Relaxed structures: GaAl6P3As4

In GaAl6P3As4, one Al atom in 18 (next to 5 As and 1 P) was replaced by Be, Mg or Zn. All runs used one cell of 42 atoms, in which the atoms and the lattice relaxed.

Be substituting for Al (next to 5 As and 1 P) in GaAl6P3As4 (C2/m), 1 in 18, relaxed in PBEsol:
42
Lattice="6.0566 -5.4173 0.021 -6.057 -5.4177 -0.0209 1.0639 0.0001 -10.9498" pbc="T T T"
P 1.085 -9.016 -10.934
P 1.084 -1.819 -10.934
Al -3.342 -5.418 -10.257
Al 2.721 -7.212 -10.236
Al 2.721 -3.622 -10.236
P -1.703 -7.233 -9.422
P 4.362 -5.417 -9.446
P -1.702 -3.602 -9.422
Al -0.119 -9.009 -8.715
Al -0.149 -5.418 -8.714
Al -0.119 -1.827 -8.715
As 1.682 -7.117 -7.85
As -4.481 -5.418 -7.931
As 1.683 -3.719 -7.85
Be 3.382 -5.418 -7.457
Al -2.822 -7.227 -7.141
Al -2.822 -3.609 -7.14
As 4.784 -7.092 -6.309
As -1.2 -5.418 -6.279
As 4.785 -3.742 -6.309
Ga 0.504 -7.253 -5.526
Ga -5.516 -5.417 -5.479
Ga 0.502 -3.58 -5.527
As 2.214 -9.023 -4.638
As 2.214 -1.812 -4.638
As 2.12 -5.417 -4.546
Al 3.855 -7.174 -3.828
Al -2.179 -5.418 -3.809
Al 3.855 -3.661 -3.829
As -0.558 -7.265 -3.074
As -0.557 -3.57 -3.075
As 5.551 -5.417 -2.993
Al 1.221 -9.012 -2.201
Al 1.194 -5.417 -2.173
Al 1.222 -1.822 -2.201
P 2.798 -7.224 -1.491
P -3.265 -5.417 -1.508
P 2.798 -3.611 -1.492
Al -1.65 -7.235 -0.697
Al 4.425 -5.417 -0.68
Al -1.651 -3.6 -0.697
P -0.003 -5.417 -0.002

Mg substituting for Al (next to 5 As and 1 P) in GaAl6P3As4 (C2/m), 1 in 18, relaxed in PBEsol:
42
Lattice="6.092 -5.4453 0.0442 -6.092 -5.4453 -0.0442 1.0275 0 -10.9693" pbc="T T T"
P 1.03 -5.445 -10.954
Al 2.676 -7.268 -10.261
Al -3.413 -5.445 -10.312
Al 2.676 -3.622 -10.261
P -1.775 -7.251 -9.481
P 4.355 -5.445 -9.507
P -1.775 -3.64 -9.481
Al -0.217 -9.09 -8.771
Al -0.217 -1.801 -8.771
Al -0.194 -5.445 -8.739
As 1.484 -7.337 -7.966
As -4.508 -5.445 -7.96
As 1.484 -3.554 -7.966
Al -2.866 -7.28 -7.183
Al -2.866 -3.61 -7.183
Mg 3.211 -5.445 -7.135
As -1.144 -8.995 -6.266
As -1.231 -5.445 -6.316
As -1.144 -1.895 -6.266
Ga 0.55 -7.236 -5.476
Ga 6.598 -5.445 -5.468
Ga 0.55 -3.655 -5.476
As 2.225 -9.089 -4.641
As 2.218 -5.445 -4.569
As 2.225 -1.802 -4.641
Al 3.902 -7.281 -3.789
Al -2.201 -5.445 -3.834
Al 3.902 -3.61 -3.789
As -0.54 -7.249 -3.037
As 5.552 -5.445 -3.024
As -0.54 -3.642 -3.037
Al 1.223 -9.081 -2.218
Al 1.226 -5.445 -2.173
Al 1.223 -1.809 -2.218
P 2.798 -7.275 -1.491
P -3.288 -5.445 -1.539
P 2.798 -3.616 -1.491
Al -1.649 -7.257 -0.699
Al 4.446 -5.445 -0.697
Al -1.649 -3.634 -0.699
P 0.009 -9.079 -0.024
P 0.009 -1.812 -0.024

Zn substituting for Al (next to 5 As and 1 P) in GaAl6P3As4 (C2/m), 1 in 18, relaxed in PBEsol:
42
Lattice="6.0857 -5.4322 0.0406 -6.086 -5.4325 -0.039 1.0343 0.0016 -10.9453" pbc="T T T"
P 1.036 -5.431 -10.943
Al -3.399 -5.431 -10.283
Al 2.689 -7.239 -10.232
Al 2.689 -3.623 -10.233
P -1.759 -7.229 -9.451
P -1.759 -3.631 -9.452
P 4.333 -5.43 -9.447
Al -0.205 -9.061 -8.742
Al -0.177 -5.43 -8.724
Al -0.205 -1.799 -8.744
As 1.554 -7.257 -7.905
As -4.511 -5.429 -7.943
As 1.554 -3.6 -7.909
Al -2.858 -7.247 -7.16
Al -2.858 -3.613 -7.161
Zn 3.224 -5.43 -7.115
As -1.197 -9.036 -6.286
As -1.215 -5.43 -6.302
As -1.196 -1.826 -6.286
Ga 0.534 -7.237 -5.48
Ga 0.535 -3.627 -5.481
Ga 6.591 -5.431 -5.449
As 2.223 -9.075 -4.638
As 2.214 -5.434 -4.607
As 2.224 -1.792 -4.639
Al 3.893 -7.249 -3.789
Al -2.187 -5.433 -3.825
Al 3.892 -3.617 -3.79
As -0.534 -7.246 -3.047
As 5.549 -5.433 -2.998
As -0.534 -3.622 -3.048
Al 1.22 -9.057 -2.208
Al 1.227 -5.432 -2.183
Al 1.22 -1.808 -2.21
P 2.798 -7.257 -1.492
P -3.282 -5.433 -1.533
P 2.798 -3.607 -1.493
Al -1.649 -7.244 -0.7
Al 4.436 -5.432 -0.673
Al -1.648 -3.621 -0.701
P 0.011 -9.047 -0.001
P 0.011 -1.818 -0.002
